Crystal record: CdSnHg2Se4 (Pmmm)

CdSnHg2Se4 was built from CdSnHg2S4 (Pmmm; itself made from CdS by substitution) by replacing S by Se.

Method
We optimised the atoms and lattice with plane-wave r2SCAN in VASP, keeping the symmetry. For comparison we relaxed it with PBEsol (VASP) and the machine-learned potential PET-MAD-S 1.6.

Computing times, on virtual CPUs of a shared server
Method | k-points | One run
r2SCAN (VASP) | 10×7×5 | 5.5 min on 2 CPUs
PBEsol (VASP) | 10×7×5 | 3.1 min on 1 CPU
PET-MAD-S 1.6 | n/a | under 1 s on 1 CPU
One run is the wall time to compute the 8-atom cell from scratch, at fixed geometry with those k-points, plus any analysis of its bands, orbitals and charges, which differs between methods.

A machine-learned potential finds that this structure, once disturbed, distorts and gains at least 17 meV per atom. The density of states is a broadened average over interpolated bands, and can be 20% or more from the value at the Fermi level itself.

Properties
Formation energy (eV/atom): r2SCAN gives −0.332, PBEsol gives −0.296, PET-MAD-S 1.6 gives −0.332
Volume per atom (Å³): r2SCAN gives 24.28, PBEsol gives 23.48, PET-MAD-S 1.6 gives 24.34
Bulk modulus (GPa): PET-MAD-S 1.6 gives 61
Density of states at E_F (states/eV per atom): r2SCAN gives 0.19, PBEsol gives 0.22

It has no band gap in r2SCAN.

Stability
At 0 K, PET-MAD-S 1.6 finds it unstable, with imaginary vibration at the zone centre (down to 49i cm⁻¹).

Structure
The crystal is orthorhombic (Pmmm). Its primitive cell in POSCAR format:
CdSnHg2Se4
1.0
4.1013 0 0
0 5.7918 0
0 0 8.1754
Se Cd Sn Hg
4 1 1 2
Direct
0 0.5 0
0.5 0 0.7571
0 0.5 0.5
0.5 0 0.2429
0 0 0
0 0 0.5
0.5 0.5 0.7542
0.5 0.5 0.2458